ScGe3 (P63/mmc)

ScGe3 was built from EuGe3 (P63/mmc) by replacing Eu by Sc.

We optimised the atoms and lattice with plane-wave PBEsol in VASP, keeping the symmetry. For comparison we relaxed it with the machine-learned potential PET-OMat-S and r2SCAN (VASP).

Computing times, on virtual CPUs of a shared Intel Xeon server
Method | k-points | One run
PBEsol (VASP) | 7×7×8 | 85 s on 2 CPUs
r2SCAN (VASP) | 7×7×8 | 62 s on 12 CPUs
PET-OMat-S | n/a | under 1 s on 1 CPU
One run is the wall time to compute the 8-atom cell from scratch, at fixed geometry with those k-points, plus any analysis of its bands, orbitals and charges, which differs between methods.

In a related crystal, the density of states at E_F still moved on a denser k-mesh. The density of states is a broadened average over interpolated bands, and can be 20% or more from the value at the Fermi level itself.

The crystal is hexagonal (P63/mmc). Its primitive cell in POSCAR format:
ScGe3
1.0
5.6536 0 0
-2.8268 4.8961 0
0 0 5.1831
Ge Sc
6 2
Direct
0.8359 0.6718 0.25
0.1641 0.3282 0.75
0.1641 0.8359 0.75
0.8359 0.1641 0.25
0.3282 0.1641 0.25
0.6718 0.8359 0.75
0.3333 0.6667 0.25
0.6667 0.3333 0.75

Property | Method and value
Formation energy (eV/atom) | PBEsol gives −0.342, PET-OMat-S gives −0.262, r2SCAN gives −0.199
Volume per atom (Å³) | PBEsol gives 17.93, PET-OMat-S gives 18.80, r2SCAN gives 18.42
Density of states at E_F (states/eV per atom) | PBEsol gives 0.53, r2SCAN gives 0.53

It has no band gap in PBEsol, and the states at the Fermi level are mainly Ge p and Sc d.

At 0 K, PET-OMat-S finds almost no stiffness against one strain.